Relaxed structures: Ta2VC3

In Ta2VC3, every V atom was replaced by Cr, Nb or W. Each began in the structure of Ta2VC3, and the atoms and the lattice relaxed within its symmetry.

Ta2WC3 (Immm), unstable to distortion according to a learned potential, relaxed in PBEsol:
{"group": "Immm", "cell": {"a": 3.112, "b": 4.412, "c": 9.345}, "sites": [["C", "2d", 0, 0.5, 0], ["C", "4j", 0, 0.5, 0.3337], ["Ta", "4i", 0, 0, 0.3347], ["W", "2a", 0, 0, 0]]}
